Computed properties of C2N2O (Cmce)

C2N2O was derived from C2N2Se (Cmce) by replacing Se by O.

Method
HSE06+D3: hybrid DFT (VASP), gave the structure
r2SCAN+D3(BJ): meta-GGA DFT (our DFT code), relaxed for itself
r2SCAN+D4: meta-GGA DFT (our DFT code), relaxed for itself

Computing times, on virtual CPUs of a shared AMD EPYC server
Method | k-points | One run
HSE06+D3 (VASP) | 4×4×2 | not given
r2SCAN+D3(BJ) (our DFT code) | 5×5×2 | 49 s on 1 CPU
r2SCAN+D4 (our DFT code) | 5×5×2 | 25 s on 1 CPU
mTASK (VASP) | 5×5×2 | not given
DSH (VASP) | 3×3×1 | not given
One run is the wall time to compute the 20-atom cell from scratch, at fixed geometry with those k-points, plus any analysis of its bands, orbitals and charges, which differs between methods. One run of DSH (VASP) leaves out the run for its permittivity. Semilocal runs correct the energies, forces and stresses of HSE06+D3 (VASP) for a coarse k-mesh, and a single run's time leaves them out.

A machine-learned potential finds that this structure, once disturbed, distorts and gains at least 11 meV per atom. The formation energy's elemental references include diamond-cubic C. HSE06+D3 (VASP): In tests on layered crystals, this functional mostly had a layer's own lattice within 1%, but put the layers 2 to 3% too far apart. The HSE06+D3 k-mesh is coarse, which can put its gap about 0.05 eV off.

Structure
data_C2N2O
_symmetry_space_group_name_H-M 'Cmce'
_symmetry_Int_Tables_number 64
_cell_length_a 8.193
_cell_length_b 6.901
_cell_length_c 12.717
_cell_angle_alpha 90
_cell_angle_beta 90
_cell_angle_gamma 90
loop_
_atom_site_label
_atom_site_fract_x
_atom_site_fract_y
_atom_site_fract_z
C1 0.1365 0.2783 0.1228
N1 0.2607 0.3563 0.1195
O1 0 0.1814 0.1275

Properties
Method | Band gap (eV) | Formation energy (eV/atom) | Volume per atom (Å³) | Harmonic-mean electron mass (m_e)
HSE06+D3 | 6.54 | n/a | 17.98 | 0.924
r2SCAN+D3(BJ) | 5.38 | 0.480 | 17.05 | 0.977
r2SCAN+D4 | 5.39 | 0.481 | 17.16 | 0.975

In HSE06+D3 the gap is direct; the valence edge is mainly N p and O p. mTASK in the program VASP disagrees on the harmonic-mean electron mass, giving 1.511 m_e. The hybrid DSH in the program VASP disagrees on the band gap, giving 9.71 eV. The machine-learned potential MACE-MPA-0+D3(BJ) has no result, as it relaxes the crystal to another structure.

Stability
At 0 K, rVV10 in our DFT code finds it unstable, with imaginary vibration at the zone centre (down to 53i cm⁻¹). In r2SCAN+D3(BJ) it is unstable against its elements.